Relaxed structures: Au7Bi

In Au7Bi, one Bi atom in 4 was replaced by Sn or Sb. All runs used one cell of 32 atoms, in which the atoms and the lattice relaxed.

Au7Bi (Fm-3m), relaxed in r2SCAN+D3(BJ)-ATM+SOC:
{"group": "Fm-3m", "cell": {"a": 8.412}, "sites": [["Au", "4a", 0, 0, 0], ["Au", "24d", 0, 0.25, 0.25], ["Bi", "4b", 0, 0, 0.5]]}

Au7Bi (Fm-3m), relaxed in HSE06:
{"group": "Fm-3m", "cell": {"a": 8.467}, "sites": [["Au", "4a", 0, 0, 0], ["Au", "24d", 0, 0.25, 0.25], ["Bi", "4b", 0, 0, 0.5]]}

Sn substituting for Bi in Au7Bi (Fm-3m), 1 in 4, relaxed in r2SCAN:
{"group": "Pm-3m", "cell": {"a": 8.438}, "sites": [["Au", "1a", 0, 0, 0], ["Au", "3c", 0, 0.5, 0.5], ["Au", "12i", 0, 0.2509, 0.2509], ["Au", "12j", 0.2541, 0.2541, 0.5], ["Bi", "3d", 0, 0, 0.5], ["Sn", "1b", 0.5, 0.5, 0.5]]}

Sn substituting for Bi in Au7Bi (Fm-3m), 1 in 4, relaxed in PBEsol:
{"group": "Pm-3m", "cell": {"a": 8.348}, "sites": [["Au", "1a", 0, 0, 0], ["Au", "3c", 0, 0.5, 0.5], ["Au", "12i", 0, 0.2508, 0.2508], ["Au", "12j", 0.2537, 0.2537, 0.5], ["Bi", "3d", 0, 0, 0.5], ["Sn", "1b", 0.5, 0.5, 0.5]]}

Sn substituting for Bi in Au7Bi (Fm-3m), 1 in 4, relaxed in r2SCAN+D3(BJ)-ATM+SOC:
{"group": "Pm-3m", "cell": {"a": 8.383}, "sites": [["Au", "1a", 0, 0, 0], ["Au", "3c", 0, 0.5, 0.5], ["Au", "12i", 0, 0.2509, 0.2509], ["Au", "12j", 0.2545, 0.2545, 0.5], ["Bi", "3d", 0, 0, 0.5], ["Sn", "1b", 0.5, 0.5, 0.5]]}

Sn substituting for Bi in Au7Bi (Fm-3m), 1 in 4, relaxed in HSE06:
{"group": "Pm-3m", "cell": {"a": 8.437}, "sites": [["Au", "1a", 0, 0, 0], ["Au", "3c", 0, 0.5, 0.5], ["Au", "12i", 0, 0.2506, 0.2506], ["Au", "12j", 0.2539, 0.2539, 0.5], ["Bi", "3d", 0, 0, 0.5], ["Sn", "1b", 0.5, 0.5, 0.5]]}

Sb substituting for Bi in Au7Bi (Fm-3m), 1 in 4, relaxed in r2SCAN:
{"group": "Pm-3m", "cell": {"a": 8.448}, "sites": [["Au", "1a", 0, 0, 0], ["Au", "3c", 0, 0.5, 0.5], ["Au", "12i", 0, 0.2507, 0.2507], ["Au", "12j", 0.2526, 0.2526, 0.5], ["Bi", "3d", 0, 0, 0.5], ["Sb", "1b", 0.5, 0.5, 0.5]]}

Sb substituting for Bi in Au7Bi (Fm-3m), 1 in 4, relaxed in PBEsol:
{"group": "Pm-3m", "cell": {"a": 8.357}, "sites": [["Au", "1a", 0, 0, 0], ["Au", "3c", 0, 0.5, 0.5], ["Au", "12i", 0, 0.2506, 0.2506], ["Au", "12j", 0.2526, 0.2526, 0.5], ["Bi", "3d", 0, 0, 0.5], ["Sb", "1b", 0.5, 0.5, 0.5]]}

Sb substituting for Bi in Au7Bi (Fm-3m), 1 in 4, relaxed in r2SCAN+D3(BJ)-ATM+SOC:
{"group": "Pm-3m", "cell": {"a": 8.392}, "sites": [["Au", "1a", 0, 0, 0], ["Au", "3c", 0, 0.5, 0.5], ["Au", "12i", 0, 0.2506, 0.2506], ["Au", "12j", 0.2529, 0.2529, 0.5], ["Bi", "3d", 0, 0, 0.5], ["Sb", "1b", 0.5, 0.5, 0.5]]}

Sb substituting for Bi in Au7Bi (Fm-3m), 1 in 4, relaxed in HSE06:
{"group": "Pm-3m", "cell": {"a": 8.447}, "sites": [["Au", "1a", 0, 0, 0], ["Au", "3c", 0, 0.5, 0.5], ["Au", "12i", 0, 0.2507, 0.2507], ["Au", "12j", 0.2527, 0.2527, 0.5], ["Bi", "3d", 0, 0, 0.5], ["Sb", "1b", 0.5, 0.5, 0.5]]}
